Relaxed structures: GaAlP2

In GaAlP2, one Ga atom in 8 (site 1 of 4) was replaced by Ge or In. All runs used one cell of 32 atoms, in which the atoms and the lattice relaxed.

GaAlP2 (P1), relaxed in LDA (VASP):
32
Lattice="0.0002 -7.6718 -0.0001 8.3475 -1.9182 -0.0021 0.4368 1.918 9.9492" pbc="T T T"
Al 8.343 -5.754 -0.002
Al 8.343 -1.918 -0.002
P 1.318 -5.754 0.309
P 1.317 -1.918 0.309
Ga 5.277 -7.672 1.242
Ga 5.277 -3.836 1.242
P 6.585 -5.754 1.562
P 6.585 -1.918 1.562
Al 2.197 -5.754 2.489
Al 2.196 -1.918 2.489
P 3.52 -7.672 2.792
P 3.52 -3.836 2.792
Ga 7.464 -5.754 3.736
Ga 7.464 -1.918 3.736
P 0.43 -5.754 4.045
P 0.43 -1.918 4.045
Al 4.394 -3.836 4.974
Al 4.394 0 4.974
P 5.714 -5.754 5.291
P 5.714 -1.918 5.291
Ga 1.306 -5.754 6.216
Ga 1.306 -1.918 6.216
P 2.623 -3.836 6.523
P 2.622 0 6.524
Ga 6.597 -5.754 7.456
Ga 6.597 -1.918 7.456
P 7.904 -7.672 7.766
P 7.904 -3.836 7.766
Al 3.519 -3.836 8.701
Al 3.519 0 8.701
P 4.846 -5.753 9.013
P 4.846 -1.918 9.013

Ge substituting for Ga (site 1 of 4) in GaAlP2 (P1), 1 in 8, relaxed in LDA (VASP):
32
Lattice="0.0062 -7.7358 -0.0048 8.2911 -1.9406 -0.0096 0.4247 1.9398 9.9426" pbc="T T T"
Al 0.017 -7.726 0.009
Al 0.006 -3.879 0.005
P 1.33 -5.796 0.307
P 1.302 -1.94 0.292
Ga 5.246 -7.741 1.239
Ga 5.268 -3.87 1.238
P 6.541 -5.811 1.552
P 6.542 -1.931 1.561
Al 2.207 -5.804 2.49
Al 2.183 -1.936 2.473
P 3.498 -7.746 2.789
P 3.504 -3.86 2.779
Ga 7.413 -5.81 3.726
Ga 7.427 -1.934 3.728
P 0.429 -5.795 4.032
P 0.419 -1.935 4.033
Al 4.353 -7.729 4.974
Al 4.36 -3.874 4.969
P 5.658 -5.804 5.272
P 5.663 -1.929 5.289
Ga 1.293 -5.794 6.196
Ga 1.289 -1.939 6.2
P 2.59 -3.865 6.511
P 2.573 0.002 6.519
Ga 6.504 -5.806 7.435
Ge 6.607 -1.937 7.455
P 7.837 -7.672 7.757
P 7.834 -3.937 7.756
Al 3.5 -3.868 8.675
Al 3.491 0.007 8.681
P 4.793 -5.8 9.008
P 4.814 -1.926 8.993

In substituting for Ga (site 1 of 4) in GaAlP2 (P1), 1 in 8, relaxed in LDA (VASP):
32
Lattice="0.0004 -7.7134 0.0002 8.383 -1.9287 -0.0049 0.4352 1.9281 10.0003" pbc="T T T"
Al 8.374 -9.629 0.011
Al 0.008 -3.871 0.023
P 1.317 -5.796 0.34
P 1.298 -1.918 0.322
Ga 5.292 -7.711 1.247
Ga 5.28 -3.86 1.285
P 6.598 -1.929 1.549
P 6.607 -5.784 1.57
Al 2.202 -5.787 2.505
Al 2.201 -1.927 2.502
P 3.522 -7.708 2.793
P 3.511 -3.863 2.82
Ga 7.501 -5.788 3.75
Ga 7.51 -1.927 3.714
P 0.435 -5.785 4.066
P 0.432 -1.928 4.067
Al 4.399 -7.698 4.974
Al 4.419 -3.873 4.98
P 5.695 -1.924 5.179
P 5.748 -5.79 5.313
Ga 1.347 -5.77 6.232
Ga 1.345 -1.944 6.234
P 2.675 -3.856 6.552
P 2.641 0 6.556
Ga 6.629 -5.786 7.49
In 6.611 -1.929 7.492
P 8.018 -7.624 7.81
P 8.017 -3.948 7.819
Al 3.505 -3.875 8.765
Al 3.5 0.018 8.761
P 4.866 -5.786 9.055
P 4.751 -1.927 9.154
